Relaxed structures: PdNi2

A uniaxial stress strained PdNi2 along [0001]. Positive strain is tensile. Indices refer to the conventional cell of the ordered crystal (P-3m1). On the cubic axes of the simpler crystal in which Ni and Pd aren't told apart, [0001] is of the type <111>. The atoms and the rest of the lattice relaxed, so that the only stress is the imposed one.

PdNi2 (P-3m1), -1% uniaxial strain along [0001], spin-polarized, relaxed in PBEsol (GPAW):
{"group": "P-3m1", "cell": {"a": 2.607, "c": 6.105}, "sites": [["Ni", "2d", "1/3", "2/3", 0.1535], ["Pd", "1b", 0, 0, 0.5]]}

PdNi2 (P-3m1), +1% uniaxial strain along [0001], spin-polarized, relaxed in PBEsol (GPAW):
{"group": "P-3m1", "cell": {"a": 2.594, "c": 6.228}, "sites": [["Ni", "2d", "1/3", "2/3", 0.1535], ["Pd", "1b", 0, 0, 0.5]]}

PdNi2 (P-3m1), +2% uniaxial strain along [0001], spin-polarized, relaxed in PBEsol (GPAW):
{"group": "P-3m1", "cell": {"a": 2.588, "c": 6.29}, "sites": [["Ni", "2d", "1/3", "2/3", 0.1534], ["Pd", "1b", 0, 0, 0.5]]}

PdNi2 (P-3m1), +2% uniaxial strain along [0001], other dimensions held, spin-polarized, relaxed in PBEsol (GPAW):
{"group": "P-3m1", "cell": {"a": 2.6, "c": 6.29}, "sites": [["Ni", "2d", "1/3", "2/3", 0.1533], ["Pd", "1b", 0, 0, 0.5]]}
